Hexagonal Sr3Co3Cu5Cd4 from first principles

The starting structure is that of Sr3Cu8Sn4 (P63mc), with the Cu on one of its sites replaced by Co, and Sn replaced by Cd.

Method
VASP relaxed the atoms and the lattice in PBE, with PBE PAW potentials (Co, Cu, Sr_sv, Cd), a 520 eV cutoff, Gaussian smearing of 0.1 eV and 3×3×4 k-points along the computed cell's own vectors. The spins are collinear and spin–orbit coupling is left out, so no moment has an orbital part. An atom's moment is the part within a sphere round it, so the atoms' moments needn't add up to the cell's. In a test, such moments on V to Ni lay typically 0.2 to 0.4 μB from measured ordered moments. In a test, a search of spin orders like the one below ended with antiparallel spins for three in four known antiferromagnets, and with parallel ones for seven in eight ferromagnets.

Computing times, on virtual CPUs of a shared Intel Xeon server
Method | k-points | Work | Runs | Total CPU time
PBE (VASP) | 3×3×4 | 1 cell of 30 atoms, relaxed | 4 | 9.5 h
A total includes any relaxation, mostly from another method's geometry, and further runs for band edges, spin states, other properties or references, whose cells and meshes can differ.

The PBE formation energy is against the pure elements, each relaxed by the same method, and has no fitted corrections. In a test on known compounds, such values lay typically 0.05 eV per atom from measured enthalpies, and over 0.18 in one case of ten.

Results
Property | Method and value
Net spin moment of the 30-atom cell | PBE gives 6.49 μB
Formation energy | PBE gives 0.055 eV/atom
Volume | PBE gives 19.78 Å³ per atom

In PBE the state given has parallel spins, and no gap or one of under 0.1 eV. Its spins started with sizes of 2.5 μB on Co. The crystal was first relaxed from a start with parallel spins, and two other patterns of signs were then tried at that geometry. The first state is the one given. The nearest other had antiparallel spins that cancel, and lay 1 meV per atom of Co above it. So small a difference leaves the true order open. The relaxation kept the symmetry of the atoms and their starting spins. Any distortions of under 0.02 Å were then averaged out.

As the formation energy is positive, the crystal is unstable against its elements in this method.

Structure
The crystal is hexagonal, P63mc (No. 186), with a = 9.344 Å, c = 7.845 Å. These and the sites are of the conventional cell, and the computed one has 30 atoms.

Element | Site | Position | Spin moment in PBE (μB)
Co | 6c | 0.1542, 0.3084, 0.1713 | 1.29
Cu | 6c | 0.0978, 0.1957, 0.4844 | 0.01
Cu | 2b | 2/3, 1/3, 0.3117 | −0.01
Cu | 2a | 0, 0, 0.2309 | 0.01
Sr | 6c | 0.0506, 0.5253, 0.4987 | −0.03
Cd | 6c | 0.3337, 0.1669, 0.3033 | −0.02
Cd | 2b | 1/3, 2/3, 0.1670 | −0.03